Relaxed structures: ScVO4

The amount of La in ScVO4 was varied, by putting it in place of one V atom in cells of 48 and 24 atoms. In each cell the atoms and the lattice relaxed.

La substituting for V in ScVO4 (I41/amd), 12.5% La, spin-polarized, relaxed in r2SCAN:
{"group": "I-42m", "cell": {"a": 9.584, "c": 12.609}, "sites": [["La", "2a", 0, 0, 0], ["O", "8i", 0.0974, 0.0974, 0.8682], ["O", "8i", 0.0983, 0.0983, 0.4163], ["O", "8i", 0.1493, 0.1493, 0.6874], ["O", "8i", 0.1596, 0.1596, 0.2211], ["O", "16j", 0.0904, 0.3987, 0.3378], ["O", "16j", 0.1403, 0.3321, 0.0319], ["Sc", "4c", 0, 0.5, 0], ["Sc", "4e", 0, 0, 0.2629], ["Sc", "8i", 0.2481, 0.2481, 0.3726], ["V", "2b", 0, 0, 0.5], ["V", "4d", 0, 0.5, 0.25], ["V", "8i", 0.2449, 0.2449, 0.1206]]}

La substituting for V in ScVO4 (I41/amd), 12.5% La, spin-polarized, relaxed in r2SCAN+D3(BJ):
{"group": "I-42m", "cell": {"a": 9.554, "c": 12.578}, "sites": [["La", "2a", 0, 0, 0], ["O", "8i", 0.0973, 0.0973, 0.8684], ["O", "8i", 0.0986, 0.0986, 0.4163], ["O", "8i", 0.1494, 0.1494, 0.6877], ["O", "8i", 0.1592, 0.1592, 0.2213], ["O", "16j", 0.0902, 0.3983, 0.338], ["O", "16j", 0.1398, 0.3318, 0.0318], ["Sc", "4c", 0, 0.5, 0], ["Sc", "4e", 0, 0, 0.2631], ["Sc", "8i", 0.2483, 0.2483, 0.3727], ["V", "2b", 0, 0, 0.5], ["V", "4d", 0, 0.5, 0.25], ["V", "8i", 0.2446, 0.2446, 0.1207]]}

La substituting for V in ScVO4 (I41/amd), 25% La, spin-polarized, relaxed in r2SCAN:
24
Lattice="-0.3582 -0.2595 6.6469 -6.8938 -0.1558 0.3611 -0.1643 -6.8688 0.266" pbc="T T T"
V -3.42 -3.68 0.332
O -4.553 -0.416 0.81
O -1.961 -3.406 1.079
Sc -6.764 -3.569 1.52
O -4.635 -3.521 1.591
O -2.036 -0.515 1.689
O -6.889 -5.505 1.967
O -6.737 -1.435 2.202
V -3.586 -0.287 2.228
O -3.738 -5.664 3.324
O -3.909 -1.479 3.458
La -0.762 -6.238 3.553
Sc -4.023 -3.567 3.677
O -6.112 -3.663 3.913
O -1.909 -3.653 3.996
V -0.436 -3.399 4.804
O -5.958 -0.323 5.11
Sc -4.073 -0.63 5.484
O -2.064 -7.104 5.668
O -4.029 -2.785 5.693
O -0.41 -2.208 6.012
O -3.819 -5.448 6.243
O -7.141 -4.902 6.173
Sc -7.119 -7.204 7.219

La substituting for V in ScVO4 (I41/amd), 25% La, spin-polarized, relaxed in PBEsol:
24
Lattice="-0.2597 -0.2976 6.5704 -6.7898 -0.1925 0.2598 -0.1925 -6.8841 0.2978" pbc="T T T"
Sc -6.819 -7.034 0.587
O -4.513 -0.461 0.763
O -1.977 -3.462 1.057
Sc -6.688 -3.581 1.512
O -4.596 -3.552 1.499
O -1.909 -0.476 1.471
O -6.852 -5.528 1.92
V -3.457 -0.302 2.098
O -6.738 -1.479 2.188
O -3.643 -5.687 3.206
O -3.691 -1.505 3.335
Sc -3.863 -3.591 3.522
La -0.783 -6.295 3.627
O -5.918 -3.622 3.774
O -1.79 -3.742 3.965
V -0.329 -3.426 4.791
O -5.836 -0.442 5.013
Sc -3.942 -0.722 5.369
O -3.895 -2.864 5.546
O -2.026 -7.095 5.617
O -6.868 -4.975 6.009
O -0.367 -2.277 6.044
O -3.693 -5.563 6.114
V -3.659 -4.027 6.82

La substituting for V in ScVO4 (I41/amd), 25% La, spin-polarized, relaxed in r2SCAN+D3(BJ):
24
Lattice="-0.3397 -0.2538 6.6193 -6.8613 -0.1643 0.3417 -0.1722 -6.8439 0.2591" pbc="T T T"
V -3.411 -3.673 0.314
O -4.538 -0.421 0.782
O -1.962 -3.402 1.079
Sc -6.737 -3.551 1.519
O -4.621 -3.516 1.57
O -2.012 -0.507 1.632
O -6.857 -5.488 1.952
O -6.709 -1.433 2.2
V -3.557 -0.292 2.186
O -3.707 -5.651 3.287
O -3.864 -1.483 3.417
La -0.786 -6.207 3.544
Sc -3.988 -3.563 3.645
O -6.067 -3.644 3.883
O -1.884 -3.647 3.982
V -0.417 -3.38 4.796
O -5.931 -0.338 5.065
Sc -4.046 -0.63 5.431
O -2.059 -7.076 5.637
O -4.001 -2.771 5.653
O -0.406 -2.195 6.01
O -7.084 -4.893 6.136
O -3.79 -5.429 6.184
Sc -7.092 -7.178 7.178
